Relaxed structures: InAl2N3

Biaxial strain was applied to InAl2N3 in the (10-10) plane. Positive strain is tensile. Indices refer to the conventional cell of the ordered crystal (P3m1). The atoms and the rest of the lattice relaxed, so that the only stress is the imposed one.

InAl2N3 (P3m1), +0.75% biaxial strain in the (10-10) plane, relaxed in r2SCAN:
{"group": "Cm", "cell": {"a": 5.579, "b": 3.262, "c": 16.05, "beta": 90.01}, "sites": [["Al", "2a", 0.3334, 0, 0.0114], ["Al", "2a", 0.3335, 0, 0.6656], ["Al", "2a", 0.3336, 0, 0.3194], ["Al", "2a", 0.4999, 0.5, 0.1653], ["In", "2a", 0.4991, 0.5, 0.8379], ["In", "2a", 0.4992, 0.5, 0.4919], ["N", "2a", 0.3344, 0, 0.2016], ["N", "2a", 0.3348, 0, 0.8948], ["N", "2a", 0.3349, 0, 0.5489], ["N", "2a", 0.499, 0.5, 0.0476], ["N", "2a", 0.499, 0.5, 0.7008], ["N", "2a", 0.4992, 0.5, 0.3549]]}

InAl2N3 (P3m1), +0.75% biaxial strain in the (10-10) plane, relaxed in PBEsol:
{"group": "Cm", "cell": {"a": 5.581, "b": 3.264, "c": 16.035, "beta": 90.02}, "sites": [["Al", "2a", 0.3334, 0, 0.0114], ["Al", "2a", 0.3335, 0, 0.6658], ["Al", "2a", 0.3337, 0, 0.3199], ["Al", "2a", 0.4999, 0.5, 0.1655], ["In", "2a", 0.4991, 0.5, 0.8376], ["In", "2a", 0.4992, 0.5, 0.4919], ["N", "2a", 0.3345, 0, 0.2016], ["N", "2a", 0.3348, 0, 0.8943], ["N", "2a", 0.3349, 0, 0.5486], ["N", "2a", 0.4989, 0.5, 0.0474], ["N", "2a", 0.4989, 0.5, 0.7008], ["N", "2a", 0.4991, 0.5, 0.3551]]}

InAl2N3 (P3m1), +1.5% biaxial strain in the (10-10) plane, relaxed in r2SCAN:
{"group": "Cm", "cell": {"a": 5.551, "b": 3.286, "c": 16.17, "beta": 90.02}, "sites": [["Al", "2a", 0.3335, 0, 0.0112], ["Al", "2a", 0.3336, 0, 0.6654], ["Al", "2a", 0.3339, 0, 0.3193], ["Al", "2a", 0.4999, 0.5, 0.1651], ["In", "2a", 0.4982, 0.5, 0.8378], ["In", "2a", 0.4984, 0.5, 0.4919], ["N", "2a", 0.3355, 0, 0.2018], ["N", "2a", 0.3362, 0, 0.8949], ["N", "2a", 0.3364, 0, 0.549], ["N", "2a", 0.498, 0.5, 0.0477], ["N", "2a", 0.4981, 0.5, 0.7009], ["N", "2a", 0.4983, 0.5, 0.3551]]}

InAl2N3 (P3m1), +1.5% biaxial strain in the (10-10) plane, relaxed in PBEsol:
{"group": "Cm", "cell": {"a": 5.552, "b": 3.288, "c": 16.154, "beta": 90.03}, "sites": [["Al", "2a", 0.3335, 0, 0.0111], ["Al", "2a", 0.3337, 0, 0.6656], ["Al", "2a", 0.334, 0, 0.3198], ["Al", "2a", 0.4998, 0.5, 0.1653], ["In", "2a", 0.4982, 0.5, 0.8375], ["In", "2a", 0.4984, 0.5, 0.4918], ["N", "2a", 0.3357, 0, 0.2018], ["N", "2a", 0.3363, 0, 0.8944], ["N", "2a", 0.3365, 0, 0.5488], ["N", "2a", 0.4977, 0.5, 0.0475], ["N", "2a", 0.4979, 0.5, 0.701], ["N", "2a", 0.4982, 0.5, 0.3554]]}

InAl2N3 (P3m1), +2.25% biaxial strain in the (10-10) plane, relaxed in r2SCAN:
{"group": "Cm", "cell": {"a": 5.524, "b": 3.311, "c": 16.289, "beta": 90.02}, "sites": [["Al", "2a", 0.3336, 0, 0.0109], ["Al", "2a", 0.3337, 0, 0.6653], ["Al", "2a", 0.334, 0, 0.3192], ["Al", "2a", 0.4999, 0.5, 0.1649], ["In", "2a", 0.4974, 0.5, 0.8377], ["In", "2a", 0.4976, 0.5, 0.4919], ["N", "2a", 0.3365, 0, 0.202], ["N", "2a", 0.3377, 0, 0.8949], ["N", "2a", 0.3378, 0, 0.5491], ["N", "2a", 0.4971, 0.5, 0.0478], ["N", "2a", 0.4972, 0.5, 0.701], ["N", "2a", 0.4974, 0.5, 0.3552]]}

InAl2N3 (P3m1), +2.25% biaxial strain in the (10-10) plane, relaxed in PBEsol:
{"group": "Cm", "cell": {"a": 5.523, "b": 3.313, "c": 16.273, "beta": 90.04}, "sites": [["Al", "2a", 0.3336, 0, 0.0109], ["Al", "2a", 0.3338, 0, 0.6655], ["Al", "2a", 0.3343, 0, 0.3197], ["Al", "2a", 0.4997, 0.5, 0.1651], ["In", "2a", 0.4973, 0.5, 0.8374], ["In", "2a", 0.4976, 0.5, 0.4918], ["N", "2a", 0.3368, 0, 0.202], ["N", "2a", 0.3379, 0, 0.8944], ["N", "2a", 0.3381, 0, 0.5489], ["N", "2a", 0.4967, 0.5, 0.0476], ["N", "2a", 0.4969, 0.5, 0.7011], ["N", "2a", 0.4973, 0.5, 0.3556]]}

InAl2N3 (P3m1), +2.25% biaxial strain in the (10-10) plane, other dimensions held, relaxed in r2SCAN:
{"group": "Cm", "cell": {"a": 5.608, "b": 3.311, "c": 16.289, "beta": 90.0}, "sites": [["Al", "2a", 0.1664, 0.5, 0.3194], ["Al", "2a", 0.1665, 0.5, 0.011], ["Al", "2a", 0.1665, 0.5, 0.6653], ["Al", "2a", 0.5, 0.5, 0.165], ["In", "2a", 0.0014, 0, 0.8381], ["In", "2a", 0.0014, 0, 0.4924], ["N", "2a", 0.0015, 0, 0.3551], ["N", "2a", 0.0015, 0, 0.0476], ["N", "2a", 0.0016, 0, 0.7009], ["N", "2a", 0.1641, 0.5, 0.8946], ["N", "2a", 0.1641, 0.5, 0.5489], ["N", "2a", 0.1649, 0.5, 0.2018]]}

InAl2N3 (P3m1), +2.25% biaxial strain in the (10-10) plane, other dimensions held, relaxed in PBEsol:
{"group": "Cm", "cell": {"a": 5.612, "b": 3.313, "c": 16.273, "beta": 90.0}, "sites": [["Al", "2a", 0.0001, 0, 0.1652], ["Al", "2a", 0.1663, 0.5, 0.3198], ["Al", "2a", 0.1665, 0.5, 0.6655], ["Al", "2a", 0.1665, 0.5, 0.0109], ["In", "2a", 0.0014, 0, 0.4923], ["In", "2a", 0.0014, 0, 0.8378], ["N", "2a", 0.0016, 0, 0.3554], ["N", "2a", 0.0017, 0, 0.701], ["N", "2a", 0.0017, 0, 0.0474], ["N", "2a", 0.164, 0.5, 0.5486], ["N", "2a", 0.1641, 0.5, 0.8941], ["N", "2a", 0.1648, 0.5, 0.2018]]}
